ZrV6MnFe (Cm)

ZrV6MnFe was derived from TiV6Mn2 (C2/m) by replacing Ti by Zr, then replacing 50% of the Mn by Fe in an ordered pattern.

We optimised the atoms and lattice with plane-wave r2SCAN in our DFT code, keeping the symmetry. We then ran the hybrid HSE06 (our DFT code) on the result. For comparison we relaxed it with PBEsol (our DFT code) and the machine-learned potential SevenNet-l3i5.

Computing times, on virtual CPUs of a shared AMD EPYC server
Method | k-points | One run
r2SCAN (our DFT code) | 12×12×4 | 3.1 min on 1 CPU
r2SCAN (VASP) | 12×12×4 | not given
PBEsol (our DFT code) | 12×12×4 | 1.8 min on 1 CPU
MS-B86bl (VASP) | 12×12×4 | not given
r2SCAN (our DFT code, second run) | 12×12×4 | 2.1 min on 1 CPU
HSE06 (our DFT code) | 11×11×4 | 1.8 min on 8 CPUs
SevenNet-l3i5 | n/a | under 1 s on 1 CPU
One run is the wall time to compute the 9-atom cell from scratch, at fixed geometry with those k-points, plus any analysis of its bands, orbitals and charges, which differs between methods.

The properties listed below are for a state with no moment on Fe or Mn. The formation energy's elemental references include antiferromagnetic fcc Mn. HSE06 tends to make a metal's bands too wide and its moments too large, so a GGA is often nearer to measurement. The density of states is a broadened average over interpolated bands, and can be 20% or more from the value at the Fermi level itself.

The crystal is monoclinic, Cm (No. 8), with a = 9.635 Å, b = 2.952 Å, c = 9.083 Å, β = 110.9°. Its sites are Zr 2a (0.002, 0, 0.000); V 2a (0.993, 0, 0.665), 2a (0.003, 0, 0.335), 2a (0.678, 0, 0.876), 2a (0.326, 0, 0.125), 2a (0.668, 0, 0.560), 2a (0.331, 0, 0.440); Fe 2a (0.674, 0, 0.238); Mn 2a (0.326, 0, 0.762).

Property | r2SCAN | HSE06 | PBEsol | SevenNet-l3i5
Formation energy (eV/atom) | 0.037 | n/a | −0.070 | −0.101
Volume per atom (Å³) | 13.41 | n/a | 13.09 | 13.79
Bulk modulus (GPa) | n/a | n/a | 197 | 159
Density of states within 0.4 eV of E_F (states/eV per atom) | 0.95 | 0.65 | 1.03 | n/a
Shear modulus (GPa) | n/a | n/a | 51 | 27
Debye temperature from elasticity (K) | n/a | n/a | 381 | 282

It has no band gap in r2SCAN, and the states at the Fermi level are mainly V d. It has none in HSE06 either.

At 0 K, PBEsol finds no imaginary vibration at the zone centre, though SevenNet-l3i5 finds a vibration that is very soft or unstable. In r2SCAN it is unstable against its elements.